Relaxed structures: ZrN

The amount of P in ZrN was varied, by putting it in place of one N atom in cells of 36, 16 and 8 atoms. In each cell the atoms and the lattice relaxed.

P substituting for N in ZrN (P63/mmc), 5.56% P, relaxed in PBE (Quantum ESPRESSO):
{"group": "R3m", "cell": {"a": 9.687, "c": 17.246}, "sites": [["N", "3a", 0, 0, 0.4733], ["N", "3a", 0, 0, 0.8048], ["N", "9b", 0.218, 0.109, 0.6419], ["N", "9b", 0.2186, 0.1093, 0.3048], ["N", "9b", 0.2219, 0.4438, 0.6364], ["N", "18c", 0.0006, 0.3366, 0.139], ["P", "3a", 0, 0, 0.1386], ["Zr", "9b", 0.0975, 0.5488, 0.8929], ["Zr", "9b", 0.0981, 0.549, 0.7175], ["Zr", "9b", 0.1104, 0.5552, 0.3889], ["Zr", "9b", 0.1105, 0.2211, 0.3911], ["Zr", "9b", 0.111, 0.222, 0.8868], ["Zr", "9b", 0.1111, 0.2222, 0.5561]]}

P substituting for N in ZrN (P63/mmc), 12.5% P, relaxed in PBE (Quantum ESPRESSO):
{"group": "P-6m2", "cell": {"a": 6.54, "c": 5.812}, "sites": [["N", "1d", "1/3", "2/3", 0.5], ["N", "3j", 0.1664, 0.3329, 0], ["N", "3k", 0.3284, 0.1642, 0.5], ["P", "1e", "2/3", "1/3", 0], ["Zr", "2g", 0, 0, 0.2493], ["Zr", "6n", 0.016, 0.508, 0.2569]]}

P substituting for N in ZrN (P63/mmc), 25% P, relaxed in PBE (Quantum ESPRESSO):
8
Lattice="2.8338 1.6361 0 -2.8338 1.6361 0 0 0 12.1124" pbc="T T T"
P 0.945 1.636 1.514
Zr 0 0 3.306
N -0.945 1.636 4.821
Zr 0 0 6.163
N 0.945 1.636 7.57
Zr 0 0 8.978
N -0.945 1.636 10.32
Zr 0 0 11.834
